Relaxed structures: Ca3Zn2Si4

Films of Ca3Zn2Si4 with (010) faces were cut to different thicknesses. Each has the bulk's composition, and bare surfaces. Indices refer to the conventional cell of the ordered crystal (C2/m). The in-plane lattice was held at the bulk's, and all atoms relaxed.

Ca3Zn2Si4 (C2/m), relaxed in r2SCAN+rVV10:
{"group": "C2/m", "cell": {"a": 11.123, "b": 4.112, "c": 8.221, "beta": 97.93}, "sites": [["Ca", "2a", 0, 0, 0], ["Ca", "4i", 0.1624, 0.5, 0.6694], ["Si", "4i", 0.0584, 0, 0.3905], ["Si", "4i", 0.2177, 0.5, 0.0538], ["Zn", "4i", 0.1131, 0.5, 0.2836]]}

The (010) surface of Ca3Zn2Si4 (C2/m), 4.1 Å film, relaxed in r2SCAN:
18
Lattice="8.2443 0.0729 0 -1.5879 11.0633 0 0 0 15.0498" pbc="T T F"
Ca -0.794 5.532 5.748
Si 7.922 2.12 6.527
Si -1.265 9.016 6.527
Si 4.355 4.993 6.604
Si 2.301 6.143 6.604
Zn 1.372 0.202 6.74
Zn 5.284 10.934 6.74
Ca 2.154 3.248 7.327
Ca 4.503 7.888 7.327
Ca 5.296 2.356 7.723
Ca 1.36 8.78 7.723
Zn 6.078 5.402 8.31
Zn 0.578 5.734 8.31
Si 3.095 0.612 8.445
Si 3.561 10.525 8.445
Si -0.471 3.485 8.523
Si 7.128 7.652 8.523
Ca 0 0 9.302

The (010) surface of Ca3Zn2Si4 (C2/m), 4.1 Å film, relaxed in PBEsol:
18
Lattice="8.1845 -0.0001 0 -1.6729 10.8936 0 0 0 15.0498" pbc="T T F"
Ca -0.836 5.447 5.777
Si -0.31 2.027 6.517
Si 6.822 8.867 6.517
Si 4.285 4.884 6.577
Si 2.227 6.01 6.577
Zn 1.379 0.222 6.721
Zn 5.133 10.671 6.721
Ca 5.228 2.248 7.542
Ca 2.12 3.199 7.508
Ca 4.392 7.695 7.508
Ca 1.283 8.646 7.542
Zn 5.969 5.224 8.329
Zn 0.543 5.669 8.329
Si 3.063 0.563 8.473
Si 7.658 3.42 8.533
Si -1.146 7.474 8.533
Si 3.449 10.33 8.473
Ca 0 0 9.273

The (010) surface of Ca3Zn2Si4 (C2/m), 4.1 Å film, relaxed in r2SCAN+rVV10:
18
Lattice="8.2205 0.0553 0 -1.6066 11.0076 0 0 0 15.0498" pbc="T T F"
Ca -0.803 5.504 5.743
Si 7.901 2.093 6.525
Si -1.287 8.97 6.525
Si 4.335 4.96 6.583
Si 2.279 6.103 6.583
Zn 1.372 0.208 6.743
Zn 5.242 10.855 6.743
Ca 2.145 3.232 7.372
Ca 4.469 7.83 7.372
Ca 5.272 2.327 7.678
Ca 1.342 8.736 7.678
Zn 6.045 5.351 8.307
Zn 0.569 5.712 8.307
Si 3.083 0.599 8.467
Si -0.483 3.466 8.525
Si 7.097 7.597 8.525
Si 3.531 10.464 8.467
Ca 0 0 9.307

The (010) surface of Ca3Zn2Si4 (C2/m), 6.1 Å film, relaxed in r2SCAN:
27
Lattice="8.2443 0.0729 0 -1.5879 11.0633 0 0 0 17.0996" pbc="T T F"
Si -0.104 2.498 6.395
Ca -0.794 5.532 6.387
Si 6.761 8.638 6.395
Si 4.266 4.953 6.512
Si 2.391 6.184 6.512
Zn 1.929 1.314 6.574
Ca 5.222 1.966 6.589
Ca 1.435 9.17 6.589
Zn 4.728 9.823 6.574
Ca 0 0 8.55
Si 3.128 0.645 8.55
Si 7.424 3.097 8.55
Ca 2.16 3.768 8.55
Zn 5.366 4.404 8.55
Zn 1.29 6.732 8.55
Ca 4.497 7.368 8.55
Si -0.767 8.04 8.55
Si 3.528 10.491 8.55
Zn 1.929 1.314 10.526
Ca 5.222 1.966 10.51
Ca 1.435 9.17 10.51
Zn 4.728 9.823 10.526
Si 4.266 4.953 10.587
Si 2.391 6.184 10.587
Si -0.104 2.498 10.705
Ca -0.794 5.532 10.712
Si 6.761 8.638 10.705

The (010) surface of Ca3Zn2Si4 (C2/m), 6.1 Å film, relaxed in PBEsol:
27
Lattice="8.1845 -0.0001 0 -1.6729 10.8936 0 0 0 17.0996" pbc="T T F"
Si -0.147 2.431 6.389
Ca -0.836 5.447 6.415
Si 6.659 8.463 6.389
Zn 1.881 1.212 6.55
Si 4.205 4.847 6.512
Si 2.307 6.046 6.512
Zn 4.631 9.682 6.55
Ca 5.14 1.887 6.61
Ca 1.372 9.007 6.61
Ca 0 0 8.55
Si 3.098 0.616 8.55
Si 7.337 2.973 8.55
Ca 2.117 3.649 8.55
Zn 5.292 4.301 8.55
Zn 1.219 6.592 8.55
Ca 4.394 7.244 8.55
Si -0.825 7.92 8.55
Si 3.413 10.278 8.55
Zn 1.881 1.212 10.55
Ca 5.14 1.887 10.489
Ca 1.372 9.007 10.489
Zn 4.631 9.682 10.55
Si 4.205 4.847 10.588
Si 2.307 6.046 10.588
Si -0.147 2.431 10.711
Ca -0.836 5.447 10.685
Si 6.659 8.463 10.711

The (010) surface of Ca3Zn2Si4 (C2/m), 6.1 Å film, relaxed in r2SCAN+rVV10:
27
Lattice="8.2205 0.0553 0 -1.6066 11.0076 0 0 0 17.0996" pbc="T T F"
Si -0.111 2.478 6.396
Ca -0.803 5.504 6.385
Si 6.724 8.585 6.396
Si 4.246 4.92 6.512
Si 2.368 6.143 6.512
Zn 1.919 1.292 6.572
Ca 5.196 1.944 6.588
Ca 1.418 9.119 6.588
Zn 4.695 9.771 6.572
Ca 0 0 8.55
Si 3.118 0.636 8.55
Si 7.394 3.065 8.55
Ca 2.148 3.736 8.55
Zn 5.342 4.372 8.55
Zn 1.272 6.691 8.55
Ca 4.466 7.327 8.55
Si -0.78 7.998 8.55
Si 3.496 10.427 8.55
Zn 1.919 1.292 10.527
Ca 5.196 1.944 10.512
Ca 1.418 9.119 10.512
Zn 4.695 9.771 10.527
Si 4.246 4.92 10.587
Si 2.368 6.143 10.587
Si -0.111 2.478 10.704
Ca -0.803 5.504 10.714
Si 6.724 8.585 10.704

The (010) surface of Ca3Zn2Si4 (C2/m), 8.2 Å film, relaxed in r2SCAN:
36
Lattice="8.2443 0.0729 0 -1.5879 11.0633 0 0 0 19.1494" pbc="T T F"
Ca -0.794 5.532 6.417
Si 7.865 1.987 6.501
Ca 4.963 2.1 6.515
Si 4.344 5.024 6.479
Si 2.312 6.112 6.479
Ca 1.693 9.036 6.515
Si -1.209 9.149 6.501
Zn 1.52 0.486 6.638
Zn 5.137 10.65 6.638
Si 3.16 0.704 8.42
Si 3.497 10.432 8.42
Si 7.344 3.124 8.503
Ca 2.157 3.655 8.472
Ca 4.499 7.481 8.472
Si -0.688 8.012 8.503
Zn 5.226 4.354 8.572
Zn 1.43 6.783 8.572
Ca 0 0 9.032
Ca -0.794 5.532 10.117
Zn 2.224 1.251 10.577
Si 0.106 2.48 10.646
Si 6.55 8.656 10.646
Zn 4.432 9.885 10.577
Ca 5.293 1.95 10.677
Si 4.291 4.901 10.729
Si 2.366 6.236 10.729
Ca 1.363 9.187 10.677
Zn 5.931 5.118 12.512
Zn 0.726 6.018 12.512
Ca 2.487 3.504 12.635
Si -0.415 3.617 12.649
Si 7.071 7.519 12.649
Ca 4.169 7.632 12.635
Ca 0 0 12.733
Si 3.106 0.58 12.671
Si 3.55 10.556 12.671

The (010) surface of Ca3Zn2Si4 (C2/m), 8.2 Å film, relaxed in PBEsol:
36
Lattice="8.1845 -0.0001 0 -1.6729 10.8936 0 0 0 19.1494" pbc="T T F"
Ca -0.836 5.447 6.445
Si 7.802 1.897 6.496
Ca 4.911 2.007 6.53
Si 4.273 4.905 6.468
Si 2.238 5.988 6.468
Ca 1.601 8.887 6.53
Si -1.29 8.996 6.496
Zn 1.523 0.473 6.633
Zn 4.989 10.42 6.633
Si 3.129 0.664 8.442
Si 3.383 10.229 8.442
Si 7.259 3.006 8.507
Ca 2.103 3.566 8.465
Ca 4.409 7.328 8.465
Si -0.748 7.888 8.507
Zn 5.147 4.232 8.564
Zn 1.365 6.662 8.564
Ca 0 0 9.021
Ca -0.836 5.447 10.128
Zn 2.202 1.215 10.585
Si 0.089 2.441 10.643
Si 6.423 8.452 10.643
Zn 4.31 9.678 10.585
Ca 5.245 1.881 10.684
Si 4.219 4.782 10.707
Si 2.293 6.111 10.707
Ca 1.266 9.013 10.684
Zn 5.825 4.973 12.516
Zn 0.686 5.92 12.516
Ca 2.437 3.44 12.619
Ca 4.075 7.453 12.619
Ca 0 0 12.704
Si 3.075 0.541 12.681
Si -0.454 3.55 12.653
Si 6.966 7.344 12.653
Si 3.437 10.352 12.681

The (010) surface of Ca3Zn2Si4 (C2/m), 8.2 Å film, relaxed in r2SCAN+rVV10:
36
Lattice="8.2205 0.0553 0 -1.6066 11.0076 0 0 0 19.1494" pbc="T T F"
Ca -0.803 5.504 6.414
Si 7.843 1.967 6.5
Ca 4.938 2.071 6.509
Si 4.322 4.989 6.475
Si 2.292 6.074 6.475
Ca 1.676 8.992 6.509
Si -1.23 9.095 6.5
Zn 1.52 0.484 6.64
Zn 5.094 10.579 6.64
Si 3.148 0.693 8.432
Si 3.466 10.37 8.432
Si 7.315 3.092 8.504
Ca 2.144 3.629 8.474
Ca 4.47 7.433 8.474
Si -0.701 7.971 8.504
Zn 5.203 4.318 8.567
Zn 1.411 6.745 8.567
Ca 0 0 9.029
Ca -0.803 5.504 10.121
Zn 2.214 1.241 10.583
Si 0.102 2.467 10.645
Si 6.512 8.596 10.645
Zn 4.4 9.822 10.583
Ca 5.273 1.93 10.675
Si 4.27 4.866 10.718
Si 2.344 6.197 10.718
Ca 1.34 9.133 10.675
Zn 5.897 5.075 12.509
Zn 0.717 5.988 12.509
Ca 2.479 3.488 12.64
Si -0.426 3.592 12.649
Si 7.04 7.471 12.649
Ca 4.134 7.575 12.64
Ca 0 0 12.736
Si 3.095 0.57 12.674
Si 3.519 10.493 12.674
